Computed properties of Hf2CrN (P63/mmc)

This crystal was built from Ti2CrN (P63/mmc; itself made from Ti2AlN by substitution) by replacing Ti by Hf.

Method
Our DFT code relaxed the cell in r2SCAN, with our DFT code's soft PAW datasets, plane waves to 500 eV, Gaussian smearing of 0.1 eV. That geometry also served for the hybrid HSE06 (our DFT code). A copy was also relaxed with PBEsol (our DFT code).

Computing times, on virtual CPUs of a shared AMD EPYC server
Method | k-points | One run
r2SCAN (our DFT code) | 14×14×3 | 1.9 min on 1 CPU
r2SCAN (VASP) | 14×14×3 | not given
PBEsol (our DFT code) | 14×14×3 | 58 s on 1 CPU
r2SCAN (our DFT code, second run) | 14×14×3 | 57 s on 1 CPU
HSE06 (our DFT code) | 11×11×3 | 39 s on 16 CPUs
PBEsol+DMFT (w2dynamics) | 14×14×4 | not given
One run is the wall time to compute the 8-atom cell from scratch, at fixed geometry with those k-points, plus any analysis of its bands, orbitals and charges, which differs between methods. DMFT's k-points and times are for primitive cells, which can have fewer atoms, and one run covers its bands and all the iterations of its loop.

r2SCAN tends to overstate a metal's moments. HSE06 tends to make a metal's bands too wide and its moments too large, so a GGA is often nearer to measurement. The density of states is a broadened average over interpolated bands, and can be 20% or more from the value at the Fermi level itself. Bulk Hf2CrN was computed with parallel spins. At its relaxed geometry under PBEsol, the lower of two antiparallel starts ends about 25 meV per magnetic atom lower, so the moment, gap and stability given are not the ground state's. That test may not hold for r2SCAN, which finds much larger moments.

Properties
Property | Method and value
Formation energy (eV/atom) | r2SCAN gives −0.768, PBEsol gives −0.682
Spin moment per atom (μB) | r2SCAN gives 0.63, HSE06 gives 0.71, PBEsol gives 0.46
Volume per atom (Å³) | r2SCAN gives 15.43, PBEsol gives 14.62
Density of states at E_F (states/eV per atom) | r2SCAN gives 0.58, HSE06 gives 0.42, PBEsol gives 0.59

It has no band gap in r2SCAN, and the states at the Fermi level are mainly Hf d and Cr d. It has none in HSE06 either. Dynamical mean-field theory (PBEsol+DMFT in w2dynamics; U = 5.7 eV and J = 0.7 eV on Cr d; a static U of 6 eV on N p) describes the paramagnet at 600 K. Such results depend on U and J, and some true Mott insulators stay metals. The paramagnet is a bad metal, in which d electrons of Cr scatter too strongly to form quasiparticles, so it has no mass enhancement. It has unscreened d moments of up to 3.6 μB.

Stability
At 0 K, the machine-learned potential PET-OMat-S finds no imaginary vibration in a supercell of 32 atoms.

Structure
The crystal is hexagonal (P63/mmc). Its primitive cell in fractional coordinates:
a, b, c = 3.155, 3.155, 14.314 Å; α, β, γ = 90°, 90°, 120°
N 0 0 0
N 0 0 0.5
Hf 0.3333 0.6667 0.093
Hf 0.6667 0.3333 0.593
Hf 0.6667 0.3333 0.907
Hf 0.3333 0.6667 0.407
Cr 0.3333 0.6667 0.75
Cr 0.6667 0.3333 0.25